Computed properties of Li4AgCuP2 (R3m)

This crystal was built from Li4AgCuSb2 (R3m; itself made from Li2CuSb by substitution) by replacing Sb by Bi, then replacing Bi by P.

How was it computed?
We optimised the atoms and lattice with plane-wave PBE in VASP, keeping the symmetry. We then ran the hybrid HSE06 (our DFT code) and r2SCAN+SOC (our DFT code) on the result. For comparison we relaxed it with the machine-learned potential PET-MAD-S 1.6.

Computing times, on virtual CPUs of a shared Intel Xeon (Granite Rapids) server
Method | k-points | One run
PBE (VASP) | 9×9×9 | not given
r2SCAN+SOC (our DFT code) | 9×9×9 | 6.9 min on 2 CPUs
HSE06 (our DFT code) | 5×5×5 | 2.2 min on 2 CPUs
PET-MAD-S 1.6 | n/a | under 1 s on 1 CPU
One run is the wall time to compute the 8-atom cell from scratch, at fixed geometry with those k-points, plus any analysis of its bands, orbitals and charges, which differs between methods.

The formation energy's elemental references include orthorhombic P.

Where are the atoms?
Trigonal, R3m (No. 160, hexagonal axes), with a = 4.218 Å, c = 20.702 Å
Li 3a (0, 0, 0.8789), 3a (0, 0, 0.2494), 3a (0, 0, 0.3729), 3a (0, 0, 0.7507)
Cu 3a (0, 0, 0.0008)
Ag 3a (0, 0, 0.5003)
P 3a (0, 0, 0.6284), 3a (0, 0, 0.1186)

What is known of its stability?
At 0 K, PET-MAD-S 1.6 finds no imaginary vibration in a supercell of 32 atoms.

What does the calculation predict?
Band gap (eV): PBE gives 0.65, HSE06 gives 1.46, r2SCAN+SOC gives 1.03
Formation energy (eV/atom): PBE gives −0.476, PET-MAD-S 1.6 gives −0.519
Volume per atom (Å³): PBE gives 13.29, PET-MAD-S 1.6 gives 13.08
Bulk modulus (GPa): PET-MAD-S 1.6 gives 64
Harmonic-mean electron mass (m_e): PBE gives 0.110
Harmonic-mean hole mass (m_e): PBE gives 0.20

In PBE the gap is direct; the valence edge is mainly P p and Cu d.